Relaxed structures: Y3PSe2

In Y3PSe2, a fraction x of the P atoms was replaced by As. Every composition used one cell of 12 atoms with 2 of these sites, and the atoms and the lattice relaxed.

Y3PSe2 (C2/m), relaxed in r2SCAN (our DFT code):
{"group": "C2/m", "cell": {"a": 7.006, "b": 4.045, "c": 9.992, "beta": 90.01}, "sites": [["P", "2c", 0, 0, 0.5], ["Se", "4i", 0.1667, 0.5, 0.1681], ["Y", "2a", 0, 0, 0], ["Y", "4i", 0.1667, 0.5, 0.6512]]}

Y3PSe2 (C2/m), relaxed in PBEsol (our DFT code):
{"group": "C2/m", "cell": {"a": 6.921, "b": 3.997, "c": 9.856, "beta": 90.01}, "sites": [["P", "2c", 0, 0, 0.5], ["Se", "4i", 0.1667, 0.5, 0.1688], ["Y", "2a", 0, 0, 0], ["Y", "4i", 0.1667, 0.5, 0.6525]]}

Y3PSe2 (C2/m), relaxed in N12 (VASP):
{"group": "C2/m", "cell": {"a": 6.88, "b": 3.974, "c": 9.84, "beta": 90.02}, "sites": [["P", "2c", 0, 0, 0.5], ["Se", "4i", 0.1667, 0.5, 0.1694], ["Y", "2a", 0, 0, 0], ["Y", "4i", 0.1667, 0.5, 0.6492]]}

Y3PSe2 (C2/m), relaxed in HSE06 (our DFT code):
{"group": "C2/m", "cell": {"a": 6.982, "b": 4.032, "c": 9.95, "beta": 90.01}, "sites": [["P", "2c", 0, 0, 0.5], ["Se", "4i", 0.1667, 0.5, 0.1683], ["Y", "2a", 0, 0, 0], ["Y", "4i", 0.1667, 0.5, 0.6513]]}

Y3PSe2 (C2/m), relaxed in HSE12s (our DFT code):
{"group": "C2/m", "cell": {"a": 6.981, "b": 4.032, "c": 9.947, "beta": 90.01}, "sites": [["P", "2c", 0, 0, 0.5], ["Se", "4i", 0.1667, 0.5, 0.1682], ["Y", "2a", 0, 0, 0], ["Y", "4i", 0.1667, 0.5, 0.6515]]}

Y6AsPSe4 (C2/m), relaxed in PBEsol (our DFT code):
{"group": "C2/m", "cell": {"a": 20.913, "b": 4.019, "c": 6.97, "beta": 109.43}, "sites": [["As", "2a", 0, 0, 0], ["P", "2d", 0, 0.5, 0.5], ["Se", "4i", 0.1656, 0.5, 0.9988], ["Se", "4i", 0.1669, 0, 0.5005], ["Y", "4i", 0.0774, 0, 0.7374], ["Y", "4i", 0.0789, 0.5, 0.2526], ["Y", "4i", 0.2499, 0, 0.2498]]}

Y6AsPSe4 (C2/m), relaxed in N12 (VASP):
{"group": "C2/m", "cell": {"a": 20.855, "b": 3.999, "c": 6.939, "beta": 109.38}, "sites": [["As", "2a", 0, 0, 0], ["P", "2d", 0, 0.5, 0.5], ["Se", "4i", 0.1651, 0.5, 0.9984], ["Se", "4i", 0.1668, 0, 0.5003], ["Y", "4i", 0.076, 0, 0.7342], ["Y", "4i", 0.0776, 0.5, 0.2531], ["Y", "4i", 0.25, 0, 0.2495]]}

Y6AsPSe4 (C2/m), relaxed in HSE06 (our DFT code):
{"group": "C2/m", "cell": {"a": 21.112, "b": 4.055, "c": 7.033, "beta": 109.4}, "sites": [["As", "2a", 0, 0, 0], ["P", "2d", 0, 0.5, 0.5], ["Se", "4i", 0.1661, 0.5, 0.9991], ["Se", "4i", 0.1668, 0, 0.5006], ["Y", "4i", 0.0768, 0, 0.7364], ["Y", "4i", 0.0784, 0.5, 0.2526], ["Y", "4i", 0.2499, 0.5, 0.7484]]}

Y6AsPSe4 (C2/m), relaxed in HSE12s (our DFT code):
{"group": "C2/m", "cell": {"a": 21.109, "b": 4.055, "c": 7.032, "beta": 109.41}, "sites": [["As", "2a", 0, 0, 0], ["P", "2d", 0, 0.5, 0.5], ["Se", "4i", 0.166, 0.5, 0.9991], ["Se", "4i", 0.1669, 0, 0.5007], ["Y", "4i", 0.0769, 0, 0.7366], ["Y", "4i", 0.0784, 0.5, 0.2524], ["Y", "4i", 0.25, 0.5, 0.7489]]}

Y3AsSe2 (C2/m), relaxed in r2SCAN (our DFT code):
{"group": "C2/m", "cell": {"a": 7.087, "b": 4.092, "c": 10.011, "beta": 90.01}, "sites": [["As", "2c", 0, 0, 0.5], ["Se", "4i", 0.1666, 0.5, 0.1659], ["Y", "2a", 0, 0, 0], ["Y", "4i", 0.1667, 0.5, 0.6593]]}

Y3AsSe2 (C2/m), relaxed in PBEsol (our DFT code):
{"group": "C2/m", "cell": {"a": 7.003, "b": 4.044, "c": 9.876, "beta": 90.02}, "sites": [["As", "2c", 0, 0, 0.5], ["Se", "4i", 0.1666, 0.5, 0.1663], ["Y", "2a", 0, 0, 0], ["Y", "4i", 0.1667, 0.5, 0.6608]]}

Y3AsSe2 (C2/m), relaxed in HSE12s (our DFT code):
{"group": "C2/m", "cell": {"a": 7.065, "b": 4.081, "c": 9.971, "beta": 90.01}, "sites": [["As", "2c", 0, 0, 0.5], ["Se", "4i", 0.1666, 0.5, 0.1659], ["Y", "2a", 0, 0, 0], ["Y", "4i", 0.1666, 0.5, 0.6599]]}
